Trigonal PtZr3S6Se2 from first principles

This crystal was built from TiSn3S6Se2 (R-3m; itself made from SnS2 by substitution) by replacing Sn by Zr, then replacing Ti by Pt.

The geometry is from r2SCAN (VASP, 450 eV cutoff) under symmetry constraints. Values from the hybrid HSE06 (VASP) and PBEsol (VASP) follow a separate relaxation.

Computing times, on virtual CPUs of a shared Intel Xeon server
Method | k-points | One run
r2SCAN (VASP) | 5×5×5 | not given
r2SCAN (GPAW) | 5×5×5 | 13 min on 8 CPUs
PBEsol (VASP) | 5×5×5 | not given
LAK (VASP) | 5×5×5 | not given
r2SCANh (VASP) | 2×2×2 | not given
HSE06 (VASP) | 2×2×2 | not given
One run is the wall time to compute the 12-atom cell from scratch, at fixed geometry with those k-points, plus any analysis of its bands, orbitals and charges, which differs between methods. Semilocal runs correct the energies, forces and stresses of r2SCANh (VASP) and HSE06 (VASP) for a coarse k-mesh, and a single run's time leaves them out.

Spin-orbit coupling is left out of the properties listed below, though the crystal holds Pt. The formation energy's elemental references include the S8 molecule. The HSE06 k-mesh is coarse, which can put its gap about 0.05 eV off.

Property | r2SCAN | HSE06 | PBEsol
Band gap (eV) | 0.43 | 1.03 | 0.06
Formation energy (eV/atom) | −1.318 | −1.273 | −1.134
Volume per atom (Å³) | 23.45 | 23.32 | 22.24
Bulk modulus (GPa) | 43 | n/a | 41
Harmonic-mean electron mass (m_e) | 0.462 | 0.460 | n/a
Harmonic-mean hole mass (m_e) | 0.54 | 0.52 | n/a

In r2SCAN the gap is indirect; the valence edge is mainly S p and Se p; the conduction edge is mainly Pt d and S p. VdW-DF2 in the program VASP disagrees on the volume per atom, giving 25.21 Å³. The tight-binding model GFN1-xTB has no result, as it failed a test of convergence.

At 0 K, PBEsol finds it unstable, with imaginary vibration at the zone centre (down to 121i cm⁻¹).

data_PtZr3S6Se2
_symmetry_space_group_name_H-M 'R-3m'
_symmetry_Int_Tables_number 166
_cell_length_a 7.512
_cell_length_b 7.512
_cell_length_c 17.273
_cell_angle_alpha 90
_cell_angle_beta 90
_cell_angle_gamma 120
loop_
_atom_site_label
_atom_site_fract_x
_atom_site_fract_y
_atom_site_fract_z
S1 0.1787 0.3573 0.0868
Pt1 0 0 0.5
Se1 0 0 0.2416
Zr1 0 0.5 0